Relaxed structures: AgInCuSn

Hydrostatic pressure was applied to AgInCuSn. The atoms and the lattice relaxed at each pressure.

AgInCuSn (Pm), unstable to distortion according to a learned potential, relaxed in PBE (SIESTA):
{"group": "Pm", "cell": {"a": 5.554, "b": 4.382, "c": 6.907, "beta": 91.58}, "sites": [["Ag", "1b", 0.743, 0.5, 0.2312], ["Ag", "1b", 0.9167, 0.5, 0.6772], ["Cu", "1a", 0.2115, 0, 0.7418], ["Cu", "1a", 0.6884, 0, 0.5262], ["In", "1a", 0.0982, 0, 0.3194], ["In", "1b", 0.2488, 0.5, 0.0257], ["Sn", "1a", 0.6843, 0, 0.9303], ["Sn", "1b", 0.4091, 0.5, 0.5481]]}

AgInCuSn (Pm), at 1.5 GPa, relaxed in PBEsol (VASP):
{"group": "Pm", "cell": {"a": 5.453, "b": 4.225, "c": 6.653, "beta": 91.47}, "sites": [["Ag", "1b", 0.7398, 0.5, 0.2259], ["Ag", "1b", 0.9208, 0.5, 0.6774], ["Cu", "1a", 0.222, 0, 0.7456], ["Cu", "1a", 0.6846, 0, 0.5249], ["In", "1a", 0.091, 0, 0.3217], ["In", "1b", 0.2475, 0.5, 0.0288], ["Sn", "1a", 0.6844, 0, 0.9304], ["Sn", "1b", 0.4099, 0.5, 0.5453]]}

AgInCuSn (Pm), at 1.5 GPa, relaxed in PBE (SIESTA):
{"group": "Pm", "cell": {"a": 5.526, "b": 4.357, "c": 6.815, "beta": 91.47}, "sites": [["Ag", "1b", 0.7458, 0.5, 0.2297], ["Ag", "1b", 0.9148, 0.5, 0.6783], ["Cu", "1a", 0.2104, 0, 0.7444], ["Cu", "1a", 0.6872, 0, 0.5232], ["In", "1a", 0.1001, 0, 0.3188], ["In", "1b", 0.2509, 0.5, 0.0269], ["Sn", "1a", 0.6833, 0, 0.9317], ["Sn", "1b", 0.4075, 0.5, 0.547]]}

AgInCuSn (Pm), at 3 GPa, relaxed in PBEsol (VASP):
{"group": "Pm", "cell": {"a": 5.424, "b": 4.205, "c": 6.601, "beta": 91.49}, "sites": [["Ag", "1b", 0.7408, 0.5, 0.2261], ["Ag", "1b", 0.9191, 0.5, 0.6768], ["Cu", "1a", 0.2194, 0, 0.749], ["Cu", "1a", 0.6831, 0, 0.5198], ["In", "1a", 0.0943, 0, 0.3215], ["In", "1b", 0.2489, 0.5, 0.0297], ["Sn", "1a", 0.6856, 0, 0.9299], ["Sn", "1b", 0.4087, 0.5, 0.5471]]}

AgInCuSn (Pm), at 3 GPa, relaxed in PBE (SIESTA):
{"group": "Pm", "cell": {"a": 5.499, "b": 4.331, "c": 6.745, "beta": 91.42}, "sites": [["Ag", "1b", 0.7474, 0.5, 0.2291], ["Ag", "1b", 0.9133, 0.5, 0.6785], ["Cu", "1a", 0.209, 0, 0.7477], ["Cu", "1a", 0.6857, 0, 0.5192], ["In", "1a", 0.1025, 0, 0.3187], ["In", "1b", 0.2525, 0.5, 0.0281], ["Sn", "1a", 0.6837, 0, 0.9317], ["Sn", "1b", 0.4058, 0.5, 0.5472]]}

AgInCuSn (Pm), at 4.5 GPa, relaxed in PBEsol (VASP):
{"group": "Pm", "cell": {"a": 5.396, "b": 4.188, "c": 6.554, "beta": 91.5}, "sites": [["Ag", "1b", 0.742, 0.5, 0.226], ["Ag", "1b", 0.9177, 0.5, 0.6764], ["Cu", "1a", 0.2173, 0, 0.7514], ["Cu", "1a", 0.6819, 0, 0.5159], ["In", "1a", 0.0971, 0, 0.3214], ["In", "1b", 0.2499, 0.5, 0.0305], ["Sn", "1a", 0.6862, 0, 0.9297], ["Sn", "1b", 0.4079, 0.5, 0.5486]]}

AgInCuSn (Pm), at 4.5 GPa, relaxed in PBE (SIESTA):
{"group": "Pm", "cell": {"a": 5.472, "b": 4.314, "c": 6.678, "beta": 91.41}, "sites": [["Ag", "1b", 0.7495, 0.5, 0.2282], ["Ag", "1b", 0.9123, 0.5, 0.6791], ["Cu", "1a", 0.2073, 0, 0.7496], ["Cu", "1a", 0.6848, 0, 0.5166], ["In", "1a", 0.1042, 0, 0.3182], ["In", "1b", 0.2543, 0.5, 0.0289], ["Sn", "1a", 0.6826, 0, 0.9324], ["Sn", "1b", 0.405, 0.5, 0.547]]}

AgInCuSn (Pm), at 6 GPa, relaxed in PBEsol (VASP):
{"group": "Pm", "cell": {"a": 5.368, "b": 4.173, "c": 6.512, "beta": 91.49}, "sites": [["Ag", "1b", 0.7432, 0.5, 0.2258], ["Ag", "1b", 0.9165, 0.5, 0.6762], ["Cu", "1a", 0.2154, 0, 0.7533], ["Cu", "1a", 0.6808, 0, 0.5129], ["In", "1a", 0.0996, 0, 0.3213], ["In", "1b", 0.2508, 0.5, 0.0312], ["Sn", "1a", 0.6865, 0, 0.9297], ["Sn", "1b", 0.4072, 0.5, 0.5496]]}

AgInCuSn (Pm), at 6 GPa, relaxed in PBE (SIESTA):
{"group": "Pm", "cell": {"a": 5.445, "b": 4.298, "c": 6.619, "beta": 91.4}, "sites": [["Ag", "1b", 0.751, 0.5, 0.2277], ["Ag", "1b", 0.9111, 0.5, 0.6791], ["Cu", "1a", 0.2057, 0, 0.752], ["Cu", "1a", 0.6833, 0, 0.5134], ["In", "1a", 0.1061, 0, 0.3181], ["In", "1b", 0.2557, 0.5, 0.0298], ["Sn", "1a", 0.6832, 0, 0.9326], ["Sn", "1b", 0.4039, 0.5, 0.5474]]}
